Relaxed structures: In2SeS

In In2SeS, one In atom in 16 (next to 1 In and 3 Se) was replaced by Ga or Cd. All runs used one cell of 32 atoms, in which the atoms and the lattice relaxed.

In2SeS (P63mc), relaxed in PBE+D3(BJ) (GPAW):
{"group": "P6_3mc", "cell": {"a": 3.945, "c": 16.416}, "sites": [["In", "2b", "1/3", "2/3", 0.1679], ["In", "2b", "1/3", "2/3", 0.3375], ["S", "2b", "1/3", "2/3", 0.9073], ["Se", "2b", "1/3", "2/3", 0.5873]]}

Ga substituting for In (next to 1 In and 3 Se) in In2SeS (P63mc), 1 in 16, relaxed in PBE+D3(BJ) (GPAW):
{"group": "P3m1", "cell": {"a": 7.861, "c": 16.371}, "sites": [["Ga", "1a", 0, 0, 0.6654], ["In", "1a", 0, 0, 0.8275], ["In", "1b", "1/3", "2/3", 0.168], ["In", "1b", "1/3", "2/3", 0.3382], ["In", "3d", 0.0019, 0.5009, 0.8381], ["In", "3d", 0.0041, 0.502, 0.6686], ["In", "3d", 0.3328, 0.1664, 0.1679], ["In", "3d", 0.3334, 0.1667, 0.3378], ["S", "1a", 0, 0, 0.4081], ["S", "1b", "1/3", "2/3", 0.9097], ["S", "3d", 0.3274, 0.1637, 0.9045], ["S", "3d", 0.5003, 0.0006, 0.4085], ["Se", "1a", 0, 0, 0.0863], ["Se", "1b", "1/3", "2/3", 0.5846], ["Se", "3d", 0.3199, 0.16, 0.5919], ["Se", "3d", 0.5001, 0.0002, 0.0867]]}

Cd substituting for In (next to 1 In and 3 Se) in In2SeS (P63mc), 1 in 16, spin-polarized, relaxed in PBE+D3(BJ) (GPAW):
{"group": "P3m1", "cell": {"a": 7.935, "c": 16.169}, "sites": [["Cd", "1a", 0, 0, 0.6661], ["In", "1a", 0, 0, 0.8356], ["In", "1b", "1/3", "2/3", 0.1665], ["In", "1b", "1/3", "2/3", 0.3389], ["In", "3d", 0.3334, 0.1667, 0.3399], ["In", "3d", 0.3334, 0.1667, 0.1675], ["In", "3d", 0.5012, 0.0024, 0.8377], ["In", "3d", 0.5026, 0.0053, 0.6652], ["S", "1a", 0, 0, 0.4089], ["S", "1b", "1/3", "2/3", 0.9063], ["S", "3d", 0.0007, 0.5003, 0.4088], ["S", "3d", 0.3338, 0.1669, 0.9087], ["Se", "1a", 0, 0, 0.0867], ["Se", "1b", "1/3", "2/3", 0.5891], ["Se", "3d", 0.3338, 0.1669, 0.5866], ["Se", "3d", 0.5003, 0.0006, 0.0862]]}
